Relaxed structures: S

In pure S, every S atom was replaced by O, Se or Te. Each began in the structure of S, and the atoms and the lattice relaxed within its symmetry.

S (P3221), relaxed in PBEsol+D3(BJ) (GPAW):
{"group": "P3_221", "cell": {"a": 7.043, "c": 4.331}, "sites": [["S", "3b", 0, 0.877, "5/6"], ["S", "6c", 0.2327, 0.5329, 0.063]]}

O (P3221), unstable to distortion according to a learned potential, relaxed in rev-vdW-DF2 (VASP):
{"group": "P3_221", "cell": {"a": 6.333, "c": 3.101}, "sites": [["O", "3b", 0, 0.9075, "5/6"], ["O", "6c", 0.2448, 0.5711, 0.0864]]}

Se (P3221), unstable to distortion according to a learned potential, relaxed in rev-vdW-DF2 (VASP):
{"group": "P3_221", "cell": {"a": 7.637, "c": 4.903}, "sites": [["Se", "3b", 0, 0.8657, "5/6"], ["Se", "6c", 0.216, 0.5246, 0.0706]]}

Te (P3221), unstable to distortion according to a learned potential, relaxed in r2SCAN+D3(BJ) (VASP):
{"group": "P3_221", "cell": {"a": 8.404, "c": 5.497}, "sites": [["Te", "3b", 0, 0.8553, "5/6"], ["Te", "6c", 0.2114, 0.5126, 0.0705]]}

Te (P3221), unstable to distortion according to a learned potential, relaxed in rev-vdW-DF2 (VASP):
{"group": "P3_221", "cell": {"a": 8.212, "c": 5.477}, "sites": [["Te", "3b", 0, 0.8457, "5/6"], ["Te", "6c", 0.2041, 0.5038, 0.0711]]}

Te (P3221), unstable to distortion according to a learned potential, relaxed in PBEsol+D3(BJ) (GPAW):
{"group": "P3_221", "cell": {"a": 7.758, "c": 5.236}, "sites": [["Te", "3b", 0, 0.8302, "5/6"], ["Te", "6c", 0.2046, 0.4882, 0.0567]]}
